Trigonal LuTlAsCl from first principles

The starting structure is that of TlYbS2 (R-3m), with S replaced by equal parts of As and Cl and Yb replaced by Lu in one ordered arrangement.

Method
The geometry is from PBE+D3(BJ) (our DFT code, 420 eV cutoff) under symmetry constraints. Single-point runs followed with the hybrid HSE06@PBE (GPAW). Values from the machine-learned potential SevenNet-0+D3(BJ) follow a separate relaxation.

Computing times, on virtual CPUs of a shared Intel Xeon (Granite Rapids) server
Method | k-points | One run
PBE+D3(BJ) (our DFT code) | 9×9×9 | 70 s on 1 CPU
HSE06@PBE (GPAW) | 5×5×5 | not given
SevenNet-0+D3(BJ) | n/a | under 1 s on 1 CPU
One run is the wall time to compute the 4-atom cell from scratch, at fixed geometry with those k-points, plus any analysis of its bands, orbitals and charges, which differs between methods.

The HSE06@PBE k-mesh misses a band edge, which was reached by a step of 0.13 eV along the PBE+D3(BJ) bands. Spin-orbit coupling is left out of the properties listed below, though the crystal holds Tl.

Structure
data_LuTlAsCl
_symmetry_space_group_name_H-M 'R3m'
_symmetry_Int_Tables_number 160
_cell_length_a 4.006
_cell_length_b 4.006
_cell_length_c 24.207
_cell_angle_alpha 90
_cell_angle_beta 90
_cell_angle_gamma 120
loop_
_atom_site_label
_atom_site_fract_x
_atom_site_fract_y
_atom_site_fract_z
Cl1 0 0 0.2752
As1 0 0 0.7351
Lu1 0 0 0.0084
Tl1 0 0 0.4813

Properties
Property | Method and value
Band gap (eV) | PBE+D3(BJ) gives 1.74, HSE06@PBE gives 2.46
Formation energy (eV/atom) | PBE+D3(BJ) gives −1.165, SevenNet-0+D3(BJ) gives −1.252
Volume per atom (Å³) | PBE+D3(BJ) gives 28.03, SevenNet-0+D3(BJ) gives 27.41
Bulk modulus (GPa) | PBE+D3(BJ) gives 24, SevenNet-0+D3(BJ) gives 36
Harmonic-mean electron mass (m_e) | PBE+D3(BJ) gives 0.722

In PBE+D3(BJ) the gap is indirect; the valence edge is mainly As p and Lu d; the conduction edge is mainly Lu d and Tl p.

Stability
At 0 K, PBE+D3(BJ) finds no imaginary vibration at the zone centre.